RbNaOsO4 (I-4)

The starting structure is a calculated one from the Alexandria database (agm005050143).

We optimised the atoms and lattice with plane-wave HSE06, keeping the symmetry. We then ran the hybrid DD-r2SCANH on the result. For comparison we relaxed it with r2SCAN and the machine-learned potential MACE-MPA-0.

Computing times, on virtual CPUs of a shared AMD EPYC server
Method | k-points | One run
HSE06 | 6×6×6 | 47 s on 4 CPUs
r2SCAN | 6×6×6 | 40 s on 1 CPU
r2SCAN (second run) | 6×6×6 | 29 s on 1 CPU
DD-r2SCANH | 3×3×3 | 56 s on 1 CPU
MACE-MPA-0 | n/a | under 1 s on 1 CPU
One run is the wall time to compute the 7-atom cell from scratch, at fixed geometry with those k-points, plus any analysis of its bands, orbitals and charges, which differs between methods. One run of DD-r2SCANH leaves out the run for its permittivity.

Spin-orbit coupling is left out of the properties listed below, though the crystal holds Os. DD-r2SCANH is a dielectric-dependent global hybrid on r2SCAN, whose share of exact exchange is 1/ε∞. By the cell's electronic permittivity in r2SCAN, 1/ε∞ is 41.7%.

Band gap (eV): HSE06 gives 2.54, r2SCAN gives 1.48, DD-r2SCANH gives 4.99
Formation energy (eV/atom): HSE06 gives −1.296, r2SCAN gives −1.454, MACE-MPA-0 gives −1.498
Volume per atom (Å³): HSE06 gives 21.78, r2SCAN gives 21.01, MACE-MPA-0 gives 22.17
Bulk modulus (GPa): MACE-MPA-0 gives 25
Harmonic-mean electron mass (m_e): r2SCAN gives 3.170
Shear modulus (GPa): MACE-MPA-0 gives 8
Debye temperature from elasticity (K): MACE-MPA-0 gives 168
Highest TO phonon at Γ (cm⁻¹): HSE06 gives 932, r2SCAN gives 900, MACE-MPA-0 gives 859

In HSE06 the gap is indirect.

At 0 K, HSE06 finds no imaginary vibration at the zone centre.

data_RbNaOsO4
_symmetry_space_group_name_H-M 'I-4'
_symmetry_Int_Tables_number 82
_cell_length_a 6.247
_cell_length_b 6.247
_cell_length_c 7.812
_cell_angle_alpha 90
_cell_angle_beta 90
_cell_angle_gamma 90
loop_
_atom_site_label
_atom_site_fract_x
_atom_site_fract_y
_atom_site_fract_z
O1 0.2682 0.1307 0.325
Na1 0 0 0.5
Rb1 0 0 0
Os1 0.5 0 0.25

Rb has 8 O at 3.05 to 3.15 Å; Na has 4 O at 2.31 Å; Os has 4 O at 1.76 Å.